Monoclinic Sr2Pd4BiSb from first principles

Sr2Pd4BiSb was derived from SrPd2Bi (Pmmn) by replacing 50% of the Bi by Sb in an ordered pattern.

Structure relaxed by r2SCAN in our DFT code. Also run on that structure: the hybrid HSE06 (our DFT code). Relaxed separately: PBEsol (our DFT code) and the machine-learned potential PET-OMat-S.

Computing times, on virtual CPUs of a shared AMD EPYC server
Method | k-points | One run
r2SCAN (our DFT code) | 5×5×5 | 2.1 min on 2 CPUs
r2SCAN (VASP) | 5×5×5 | not given
PBEsol (our DFT code) | 5×5×5 | 69 s on 2 CPUs
r2SCAN+SOC (our DFT code) | 5×5×5 | 3.1 min on 8 CPUs
HSE06 (our DFT code) | 5×5×5 | 76 s on 16 CPUs
PET-OMat-S | n/a | under 1 s on 1 CPU
One run is the wall time to compute the 16-atom cell from scratch, at fixed geometry with those k-points, plus any analysis of its bands, orbitals and charges, which differs between methods.

HSE06 tends to make a metal's bands too wide and its moments too large, so a GGA is often nearer to measurement. The density of states is a broadened average over interpolated bands, and can be 20% or more from the value at the Fermi level itself.

Formation energy (eV/atom): r2SCAN gives −0.737, PBEsol gives −0.668, PET-OMat-S gives −0.674
Volume per atom (Å³): r2SCAN gives 24.18, PBEsol gives 23.38, PET-OMat-S gives 24.67
Bulk modulus (GPa): PET-OMat-S gives 42
Density of states within 0.4 eV of E_F (states/eV per atom): r2SCAN gives 0.42, HSE06 gives 0.33, PBEsol gives 0.46

It has no band gap in r2SCAN. It has none in HSE06 either.

At 0 K, PET-OMat-S finds no imaginary vibration at the zone centre.

data_Sr2Pd4BiSb
_symmetry_space_group_name_H-M 'C2/c'
_symmetry_Int_Tables_number 15
_cell_length_a 9.478
_cell_length_b 11.394
_cell_length_c 8.589
_cell_angle_alpha 90
_cell_angle_beta 123.45
_cell_angle_gamma 90
loop_
_atom_site_label
_atom_site_fract_x
_atom_site_fract_y
_atom_site_fract_z
Sr1 0.2465 0.176 0.2572
Pd1 0.1454 0.4342 0.0536
Pd2 0.1562 0.0562 0.5496
Sb1 0 0.4251 0.25
Bi1 0 0.0995 0.75